Tetragonal BaCuPTe4 from first principles

This crystal was built from BaCuPS4 (I-4) by replacing S by Te.

Method
r2SCAN: meta-GGA DFT (VASP), gave the structure
HSE06: hybrid DFT (VASP), relaxed for itself
PBEsol: plane-wave DFT (GPAW), relaxed for itself

Computing times, on virtual CPUs of a shared Intel Xeon server
Method | k-points | One run
r2SCAN (VASP) | 5×5×5 | not given
r2SCAN (GPAW) | 5×5×5 | 9.7 min on 6 CPUs
PBEsol (GPAW) | 5×5×5 | 3.5 min on 2 CPUs
LAK (VASP) | 5×5×5 | not given
TASK (GPAW) | 5×5×5 | 5.1 min on 4 CPUs
r2SCAN0 (VASP) | 3×3×3 | not given
HSE06 (VASP) | 3×3×3 | not given
One run is the wall time to compute the 7-atom cell from scratch, at fixed geometry with those k-points, plus any analysis of its bands, orbitals and charges, which differs between methods. Semilocal runs correct the energies, forces and stresses of r2SCAN0 (VASP) and HSE06 (VASP) for a coarse k-mesh, and a single run's time leaves them out.

Spin-orbit coupling is left out of the properties listed below, though the crystal holds Te. The formation energy's elemental references include orthorhombic P. The HSE06 k-mesh is coarse, which can put its gap about 0.05 eV off.

Properties
Property | r2SCAN | HSE06 | PBEsol
Band gap (eV) | 0.29 | 0.89 | 0.00
Formation energy (eV/atom) | −0.518 | −0.531 | −0.376
Volume per atom (Å³) | 36.88 | 37.19 | 34.82
Bulk modulus (GPa) | 24 | n/a | 25
Harmonic-mean electron mass (m_e) | n/a | 1.141 | n/a
Harmonic-mean hole mass (m_e) | n/a | 0.39 | n/a

r2SCAN0 typically makes a semiconductor's gap 0.7 eV too wide. The hybrid r2SCAN0 in the program VASP disagrees on the band gap, giving 1.65 eV. TASK in the program GPAW disagrees on the harmonic-mean electron mass, giving 1.542 m_e.

Stability
At 0 K, PBEsol finds no imaginary vibration at the zone centre, though the machine-learned potential SevenNet-l3i5 finds a vibration that is very soft or unstable.

Structure
The crystal is tetragonal (I-4). Its primitive cell in POSCAR format:
BaCuPTe4
1.0
-3.9283 3.9283 4.1825
3.9283 -3.9283 4.1825
3.9283 3.9283 -4.1825
P Te Cu Ba
1 4 1 1
Direct
0.25 0.75 0.5
0.8743 0.4704 0.1039
0.2297 0.1257 0.5961
0.3664 0.7703 0.8961
0.5296 0.6336 0.4039
0.5 0.5 0
0 0 0

Ba has 8 Te at 3.51 to 3.93 Å; Cu has 4 Te at 2.53 Å.